Hf2NbS5Te (Cm)

Hf2NbS5Te was derived from Hf2TaS5Te (Cm; itself made from HfS2 by substitution) by replacing Ta by Nb.

VASP relaxed the cell in r2SCAN+D3(BJ), with PBE PAW potentials (S, Nb_sv, Te, Hf_pv), a 450 eV cutoff, Gaussian smearing of 0.1 eV. That geometry also served for the hybrid HSE06+D3(BJ) (VASP). A copy was also relaxed with rev-vdW-DF2 (Quantum ESPRESSO).

Computing times, on virtual CPUs of a shared Intel Xeon server
Method | k-points | One run
r2SCAN+D3(BJ) (VASP) | 9×5×9 | not given
r2SCAN+D3(BJ) (GPAW) | 9×5×9 | 14 min on 8 CPUs
rev-vdW-DF2 (Quantum ESPRESSO) | 9×5×9 | not given
TM (VASP) | 9×5×9 | not given
HSE06+D3(BJ) (VASP) | 10×6×10 | not given
RPA@r2SCAN (VASP) | n/a | not given
One run is the wall time to compute the 9-atom cell from scratch, at fixed geometry with those k-points, plus any analysis of its bands, orbitals and charges, which differs between methods. HSE06+D3(BJ) (VASP) takes its exact exchange from every second k-point along each axis. The RPA's time for a cell covers about twenty starts of its program, on the primitive cell and several k-meshes, which count as one run.

The formation energy's elemental references include the S8 molecule. HSE06+D3(BJ) tends to make a metal's bands too wide and its moments too large, so a GGA is often nearer to measurement. The density of states is a broadened average over interpolated bands, and can be 20% or more from the value at the Fermi level itself.

Property | r2SCAN+D3(BJ) | HSE06+D3(BJ) | rev-vdW-DF2
Formation energy (eV/atom) | −1.502 | n/a | −1.376
Volume per atom (Å³) | 22.72 | n/a | 22.46
Density of states at E_F (states/eV per atom) | 0.37 | 0.28 | 0.41

It has no band gap in r2SCAN+D3(BJ). It has none in HSE06+D3(BJ) either.

The RPA's numerical error is about 5 meV per atom in a crystal with a clear gap and 15 in one without, or at times three times that, so it doesn't resolve smaller differences. In RPA@r2SCAN (VASP), at the r2SCAN+D3(BJ) geometry, this crystal's formation energy from the elements is −1.439 eV/atom.

data_Hf2NbS5Te
_symmetry_space_group_name_H-M 'Cm'
_symmetry_Int_Tables_number 8
_cell_length_a 18.651
_cell_length_b 3.57
_cell_length_c 6.143
_cell_angle_alpha 90
_cell_angle_beta 90.57
_cell_angle_gamma 90
loop_
_atom_site_label
_atom_site_fract_x
_atom_site_fract_y
_atom_site_fract_z
S1 0.8933 0 0.2346
S2 0.7753 0 0.7738
S3 0.2225 0 0.2518
S4 0.1119 0 0.77
S5 0.5534 0 0.2418
Te1 0.4453 0 0.6987
Hf1 0.3303 0 0.0118
Hf2 0.6648 0 0.0126
Nb1 0.0031 0 0.0049